Crystal record: AlSc2GaN4 (C2/m)

AlSc2GaN4 was derived from YSc2InN4 (C2/m; itself made from ScN by substitution) by replacing In by Ga, then replacing Y by Al.

How was it computed?
Structure relaxed by PBEsol in the program VASP. Relaxed separately: the machine-learned potential PET-OMAD-S.

Computing times, on virtual CPUs of a shared server
Method | k-points | One run
PBEsol (VASP) | 8×8×5 | 6.5 min on 1 CPU
PET-OMAD-S | n/a | under 1 s on 1 CPU
One run is the wall time to compute the 8-atom cell from scratch, at fixed geometry with those k-points, plus any analysis of its bands, orbitals and charges, which differs between methods.

What does the calculation predict?
Property | Method and value
Band gap (eV) | PBEsol gives 1.03
Formation energy (eV/atom) | PBEsol gives −1.381, PET-OMAD-S gives −1.389
Volume per atom (Å³) | PBEsol gives 10.03, PET-OMAD-S gives 10.00
Bulk modulus (GPa) | PET-OMAD-S gives 226
Harmonic-mean hole mass (m_e) | PBEsol gives 0.58

In PBEsol the gap is indirect; the valence edge is mainly N p; the conduction edge is mainly Sc d.

What is known of its stability?
At 0 K, PET-OMAD-S finds no imaginary vibration in a supercell of 64 atoms.

Where are the atoms?
The crystal is monoclinic (C2/m). Its primitive cell in fractional coordinates:
a, b, c = 5.223, 5.223, 5.32 Å; α, β, γ = 99.85°, 99.85°, 34.2°
N 0.8811 0.8811 0.1343
N 0.3834 0.3834 0.621
N 0.6166 0.6166 0.379
N 0.1189 0.1189 0.8657
Sc 0.7523 0.7523 0.7505
Sc 0.2477 0.2477 0.2495
Al 0 0 0.5
Ga 0.5 0.5 0

Sc has 6 N at 2.19 to 2.21 Å; Al has 6 N at 2.09 to 2.10 Å; Ga has 6 N at 2.14 Å.